Trigonal Ca2LaO2 from first principles

Ca2LaO2 was modelled from Ca2LaN2 (R-3m) by replacing N by O.

Our DFT code relaxed the cell in r2SCAN+D3(BJ), with our DFT code's soft PAW datasets, plane waves to 500 eV, Gaussian smearing of 0.1 eV. That geometry also served for the hybrid HSE12 (our DFT code) and RPA@r2SCAN (VASP). A copy was also relaxed with rVV10 (our DFT code).

Computing times, on virtual CPUs of a shared Intel Xeon server
Method | k-points | One run
r2SCAN+D3(BJ) (our DFT code) | 12×12×12 | 3.1 min on 1 CPU
rVV10 (our DFT code) | 12×12×12 | 2.8 min on 1 CPU
r2SCAN+rVV10 (our DFT code) | 12×12×12 | 2.9 min on 1 CPU
HSE12 (our DFT code) | 10×10×10 | 2 min on 8 CPUs
RPA@r2SCAN (VASP) | n/a | not given
One run is the wall time to compute the 5-atom cell from scratch, at fixed geometry with those k-points, plus any analysis of its bands, orbitals and charges, which differs between methods. The RPA's time for a cell covers about twenty starts of its program, on the primitive cell and several k-meshes, which count as one run.

The RPA's numerical error is about 5 meV per atom in a crystal with a clear gap and 15 in one without, or at times three times that, so it doesn't resolve smaller differences. HSE12 tends to make a metal's bands too wide and its moments too large, so a GGA is often nearer to measurement. HSE12 is a refit of the screened hybrid HSE06, with more exact exchange. The density of states is a broadened average over interpolated bands, and can be 20% or more from the value at the Fermi level itself.

Property | Method and value
Formation energy (eV/atom) | r2SCAN+D3(BJ) gives −2.437, rVV10 gives −2.373, RPA@r2SCAN gives −2.311
Volume per atom (Å³) | r2SCAN+D3(BJ) gives 19.36, rVV10 gives 19.97
Bulk modulus (GPa) | rVV10 gives 65
Density of states at E_F (states/eV per atom) | r2SCAN+D3(BJ) gives 0.39, HSE12 gives 0.31, rVV10 gives 0.45
Highest phonon at Γ (cm⁻¹) | r2SCAN+D3(BJ) gives 344, rVV10 gives 317

It has no band gap in r2SCAN+D3(BJ), and the states at the Fermi level are mainly La d and Ca s. It has none in HSE12 either.

At 0 K, r2SCAN+D3(BJ) finds no imaginary vibration at the zone centre.

The crystal is trigonal (R-3m). Its primitive cell in extended XYZ format, in Å:
5
Lattice="1.7415 3.0163 0 -1.7415 3.0163 0 0 -2.0109 9.2164" pbc="T T T"
O 0 2.011 1.7
O 0 2.011 7.517
Ca 0 0 6.327
Ca 0 4.022 2.889
La 0 0 0